Orthorhombic NaCu2PSe2S2 from first principles

This crystal was built from NaCu2PS4 (I-42m) by replacing 50% of the S by Se in an ordered pattern.

How was it computed?
Our DFT code relaxed the cell in HSE06, with our DFT code's soft PAW datasets, plane waves to 420 eV, Gaussian smearing of 0.02 eV, and energies, forces and stresses corrected to twice the k-points along each axis by r2SCAN's change. That geometry also served for PBEsol+U (VASP; U = 5.2 eV on Cu d). A copy was also relaxed with r2SCAN (our DFT code).

Computing times, on virtual CPUs of a shared Intel Xeon server
Method | k-points | One run
HSE06 (our DFT code) | 4×4×4 | 2.3 min on 2 CPUs
r2SCAN (our DFT code) | 6×6×6 | 2.4 min on 1 CPU
PBEsol+U (VASP) | 6×6×6 | not given
r2SCAN+D3(BJ) (our DFT code) | 6×6×6 | 3.8 min on 1 CPU
r2SCANh (VASP) | 3×3×3 | not given
One run is the wall time to compute the 8-atom cell from scratch, at fixed geometry with those k-points, plus any analysis of its bands, orbitals and charges, which differs between methods. Semilocal runs correct the energies, forces and stresses of HSE06 (our DFT code) and r2SCANh (VASP) for a coarse k-mesh, and a single run's time leaves them out.

The formation energy's elemental references include orthorhombic P and the S8 molecule.

Where are the atoms?
The crystal is orthorhombic (Fmm2). Its primitive cell in fractional coordinates:
a, b, c = 6.253, 6.253, 6.366 Å; α, β, γ = 123.57°, 123.57°, 82.76°
Na 0.0456 0.0456 0
P 0.5008 0.5008 0
Se 0.1452 0.5801 0
Se 0.5801 0.1452 0
S 0.4325 0.4325 0.6096
S 0.8229 0.8229 0.3904
Cu 0.2364 0.7364 0.5
Cu 0.7364 0.2364 0.5

What does the calculation predict?
Band gap (eV): HSE06 gives 2.50, r2SCAN gives 1.63, PBEsol+U gives 1.62
Formation energy (eV/atom): HSE06 gives −0.531, r2SCAN gives −0.513
Volume per atom (Å³): HSE06 gives 20.86, r2SCAN gives 20.43
Harmonic-mean electron mass (m_e): PBEsol+U gives 0.219

In HSE06 the gap is indirect. r2SCAN+D3(BJ) in our DFT code disagrees on the harmonic-mean electron mass, giving 1.378 m_e.

What is known of its stability?
At 0 K, HSE06 finds no imaginary vibration at the zone centre.